Relaxed structures: MgCd2ZnO4

In MgCd2ZnO4, one Mg atom in 4 was replaced by Li, Sb or La. All runs used one cell of 32 atoms, in which the atoms and the lattice relaxed.

MgCd2ZnO4 (P3m1), relaxed in PBEsol (VASP):
{"group": "P3m1", "cell": {"a": 3.388, "c": 11.248}, "sites": [["Cd", "1c", "2/3", "1/3", 0.2555], ["Cd", "1c", "2/3", "1/3", 0.7553], ["Mg", "1b", "1/3", "2/3", 0.9999], ["O", "1b", "1/3", "2/3", 0.1733], ["O", "1b", "1/3", "2/3", 0.6738], ["O", "1c", "2/3", "1/3", 0.4512], ["O", "1c", "2/3", "1/3", 0.9506], ["Zn", "1b", "1/3", "2/3", 0.5011]]}

Li substituting for Mg in MgCd2ZnO4 (P3m1), 1 in 4, relaxed in PBEsol (VASP):
{"group": "P3m1", "cell": {"a": 6.763, "c": 11.229}, "sites": [["Cd", "1c", "2/3", "1/3", 0.257], ["Cd", "1c", "2/3", "1/3", 0.7559], ["Cd", "3d", 0.1652, 0.3303, 0.252], ["Cd", "3d", 0.1653, 0.3307, 0.7607], ["Li", "1a", 0, 0, 0.0001], ["Mg", "3d", 0.0012, 0.5006, 0.9986], ["O", "1a", 0, 0, 0.1732], ["O", "1a", 0, 0, 0.6719], ["O", "1c", "2/3", "1/3", 0.4524], ["O", "1c", "2/3", "1/3", 0.95], ["O", "3d", 0.002, 0.501, 0.6737], ["O", "3d", 0.1669, 0.3338, 0.4494], ["O", "3d", 0.1718, 0.3436, 0.9502], ["O", "3d", 0.5008, 0.0016, 0.1747], ["Zn", "1a", 0, 0, 0.4997], ["Zn", "3d", 0.0017, 0.5008, 0.5015]]}

Sb substituting for Mg in MgCd2ZnO4 (P3m1), 1 in 4, relaxed in PBEsol (VASP):
{"group": "P3m1", "cell": {"a": 6.886, "c": 11.188}, "sites": [["Cd", "1c", "2/3", "1/3", 0.2626], ["Cd", "1c", "2/3", "1/3", 0.7551], ["Cd", "3d", 0.1648, 0.3295, 0.2562], ["Cd", "3d", 0.1664, 0.3328, 0.7464], ["Mg", "3d", 0.5022, 0.0044, 0.0072], ["O", "1a", 0, 0, 0.1476], ["O", "1a", 0, 0, 0.6706], ["O", "1c", "2/3", "1/3", 0.4585], ["O", "1c", "2/3", "1/3", 0.9563], ["O", "3d", 0.1671, 0.3343, 0.4528], ["O", "3d", 0.1792, 0.3584, 0.9552], ["O", "3d", 0.5007, 0.0014, 0.1803], ["O", "3d", 0.501, 0.0021, 0.6768], ["Sb", "1a", 0, 0, 0.9697], ["Zn", "1a", 0, 0, 0.4959], ["Zn", "3d", 0.5002, 0.0005, 0.5005]]}

La substituting for Mg in MgCd2ZnO4 (P3m1), 1 in 4, relaxed in PBEsol (VASP):
{"group": "P3m1", "cell": {"a": 6.918, "c": 11.259}, "sites": [["Cd", "1c", "2/3", "1/3", 0.2491], ["Cd", "1c", "2/3", "1/3", 0.7563], ["Cd", "3d", 0.1702, 0.3403, 0.7407], ["Cd", "3d", 0.1757, 0.3514, 0.265], ["La", "1a", 0, 0, 0.0069], ["Mg", "3d", 0.0036, 0.5018, 0.9967], ["O", "1a", 0, 0, 0.2048], ["O", "1a", 0, 0, 0.6793], ["O", "1c", "2/3", "1/3", 0.4468], ["O", "1c", "2/3", "1/3", 0.9544], ["O", "3d", 0.0027, 0.5014, 0.1705], ["O", "3d", 0.1669, 0.3337, 0.4594], ["O", "3d", 0.1797, 0.3594, 0.9426], ["O", "3d", 0.5044, 0.0089, 0.6733], ["Zn", "1a", 0, 0, 0.5021], ["Zn", "3d", 0.5031, 0.0063, 0.4994]]}
